Relaxed structures: Ga3Al2P3Sb2

Films of Ga3Al2P3Sb2 with (11-20) faces were cut to different thicknesses. Each has the bulk's composition, and bare surfaces. Indices refer to the conventional cell of the ordered crystal (R3m). The in-plane lattice was held at the bulk's, and all atoms relaxed.

The (11-20) surface of Ga3Al2P3Sb2 (R3m), 4.0 Å film, relaxed in r2SCAN:
20
Lattice="16.7819 -0.0006 0 -0.98 6.9565 0 0 0 15.0221" pbc="T T F"
Sb 13.976 3.02 6.012
Sb 7.062 4.327 6
P 11.013 0.199 6.475
P 4.08 1.483 6.494
P 0.214 5.8 6.514
Ga 13.107 0.86 7.24
Ga 16.238 3.698 7.187
Ga 9.29 5.066 7.208
Al 6.162 2.178 7.268
Al 2.308 6.409 7.313
Al 2.798 2.93 7.709
Ga 16.728 0.22 7.836
Ga 9.78 1.588 7.814
Ga 12.617 4.338 7.783
Al 5.672 5.657 7.754
P 0.704 2.322 8.508
P 10.523 3.678 8.547
P 3.59 4.961 8.529
Sb 7.552 0.849 9.022
Sb 13.486 6.498 9.01

The (11-20) surface of Ga3Al2P3Sb2 (R3m), 4.0 Å film, relaxed in PBEsol:
20
Lattice="16.7372 -0.0001 0 -0.9772 6.9363 0 0 0 15.0221" pbc="T T F"
Sb 13.947 3.002 6.011
Sb 7.043 4.316 5.988
P 10.98 0.206 6.462
P 4.076 1.474 6.46
P 0.224 5.765 6.491
Ga 16.199 3.675 7.203
Ga 9.252 5.065 7.222
Ga 13.066 0.863 7.257
Al 6.136 2.19 7.291
Al 2.305 6.391 7.33
Al 2.793 2.923 7.692
Al 5.647 5.658 7.731
Ga 16.688 0.207 7.819
Ga 9.74 1.597 7.8
Ga 12.578 4.331 7.765
P 0.712 2.297 8.531
P 10.492 3.674 8.56
P 3.588 4.942 8.562
Sb 7.532 0.848 9.034
Sb 13.459 6.471 9.011

The (11-20) surface of Ga3Al2P3Sb2 (R3m), 6.1 Å film, relaxed in r2SCAN:
30
Lattice="16.7819 -0.0006 0 -0.98 6.9565 0 0 0 17.0442" pbc="T T F"
Sb 6.873 4.583 6.049
Sb 13.836 3.231 6.06
P 10.87 0.311 6.427
P 0.15 5.892 6.431
P 3.819 1.685 6.452
Ga 13.105 0.831 6.769
Al 6.054 2.201 6.785
Ga -0.475 3.682 6.919
Ga 9.332 5.038 6.932
Al 2.339 6.422 6.977
Sb 7.514 0.885 8.522
Ga 10.152 1.254 8.522
P 0.671 2.326 8.522
Al 3.051 2.638 8.522
P 10.514 3.673 8.522
Ga 12.915 3.916 8.522
P 3.532 5.043 8.522
Al 5.93 5.267 8.522
Sb 13.543 6.474 8.522
Ga -0.604 6.847 8.522
Ga -0.475 3.682 10.125
Ga 9.332 5.038 10.112
Al 2.339 6.422 10.067
Ga 13.105 0.831 10.275
Al 6.054 2.201 10.259
P 10.87 0.311 10.617
P 3.819 1.685 10.593
P 0.15 5.892 10.613
Sb 13.836 3.231 10.984
Sb 6.873 4.583 10.995

The (11-20) surface of Ga3Al2P3Sb2 (R3m), 6.1 Å film, relaxed in PBEsol:
30
Lattice="16.7372 -0.0001 0 -0.9772 6.9363 0 0 0 17.0442" pbc="T T F"
Sb 6.859 4.574 6.049
Sb 13.795 3.233 6.064
P 10.838 0.314 6.419
P 3.792 1.699 6.435
P 0.14 5.884 6.418
Ga 13.073 0.835 6.793
Al 6.026 2.206 6.828
Ga -0.48 3.68 6.939
Ga 9.304 5.028 6.955
Al 2.327 6.417 6.999
Sb 7.506 0.854 8.522
Ga 10.144 1.236 8.522
P 0.67 2.314 8.522
Al 3.051 2.62 8.522
P 10.49 3.65 8.522
Ga 12.889 3.877 8.522
P 3.526 5.021 8.522
Al 5.925 5.208 8.522
Sb 13.524 6.439 8.522
Ga -0.575 6.816 8.522
Al 2.327 6.417 10.045
Ga -0.48 3.68 10.106
Ga 9.304 5.028 10.089
Al 6.026 2.206 10.216
Ga 13.073 0.835 10.251
P 10.838 0.314 10.625
P 3.792 1.699 10.609
P 0.14 5.884 10.626
Sb 13.795 3.233 10.98
Sb 6.859 4.574 10.996

The (11-20) surface of Ga3Al2P3Sb2 (R3m), 8.1 Å film, relaxed in r2SCAN:
40
Lattice="16.7819 -0.0006 0 -0.98 6.9565 0 0 0 19.0663" pbc="T T F"
Sb 13.898 3.205 5.93
Sb 6.877 4.574 5.91
P 10.841 0.338 6.487
P 3.85 1.668 6.492
P 0.099 5.912 6.516
Ga 13.067 0.908 6.848
Al 6.066 2.265 6.859
Ga -0.512 3.703 7.042
Ga 9.242 5.079 7.027
Al 2.268 6.454 7.128
Ga 12.827 4.015 8.244
Al 5.837 5.353 8.266
Ga 10.103 1.331 8.507
Al 3.05 2.682 8.465
P 10.476 3.734 8.53
Ga -0.718 6.925 8.5
Sb 7.477 0.921 8.586
P 0.681 2.366 8.576
P 3.481 5.075 8.578
Sb 13.444 6.53 8.599
P 10.966 0.256 10.536
P 3.971 1.597 10.488
Sb 13.934 3.052 10.467
Sb 6.987 4.4 10.48
P 0.191 5.844 10.49
Ga -0.228 3.447 10.567
Ga 9.613 4.809 10.559
Al 2.56 6.16 10.602
Ga 13.317 0.536 10.822
Al 6.327 1.875 10.8
Al 2.758 2.975 11.938
Ga -0.022 0.225 12.025
Ga 9.732 1.601 12.039
Ga 12.577 4.386 12.218
Al 5.576 5.743 12.207
P 0.589 2.434 12.55
P 10.351 3.816 12.58
P 3.36 5.146 12.574
Sb 13.408 6.683 13.136
Sb 7.367 1.096 13.156

The (11-20) surface of Ga3Al2P3Sb2 (R3m), 8.1 Å film, relaxed in PBEsol:
40
Lattice="16.7372 -0.0001 0 -0.9772 6.9363 0 0 0 19.0663" pbc="T T F"
Sb 13.872 3.192 5.922
Sb 6.861 4.555 5.893
P 10.802 0.344 6.491
P 3.839 1.673 6.479
P 0.083 5.906 6.516
Ga 13.029 0.915 6.883
Al 6.052 2.271 6.913
Ga -0.517 3.699 7.068
Ga 9.197 5.072 7.055
Al 2.248 6.451 7.168
Ga 12.795 3.997 8.22
Al 5.826 5.321 8.242
Ga 10.089 1.326 8.521
Al 3.054 2.668 8.465
P 10.452 3.72 8.532
Ga -0.715 6.905 8.51
Sb 7.47 0.901 8.62
P 0.686 2.355 8.584
P 3.476 5.054 8.591
Sb 13.408 6.506 8.626
Sb 13.896 3.038 10.44
Sb 6.981 4.37 10.447
P 10.941 0.252 10.534
P 3.965 1.586 10.476
Ga 9.601 4.794 10.545
P 0.197 5.823 10.483
Ga -0.226 3.437 10.556
Al 2.565 6.136 10.601
Ga 13.284 0.528 10.846
Al 6.315 1.853 10.824
Al 2.736 2.983 11.898
Ga -0.028 0.231 11.998
Ga 9.686 1.604 12.011
Ga 12.54 4.383 12.184
Al 5.563 5.739 12.153
P 0.571 2.438 12.551
P 10.313 3.812 12.575
P 3.35 5.141 12.588
Sb 13.383 6.66 13.145
Sb 7.349 1.087 13.173
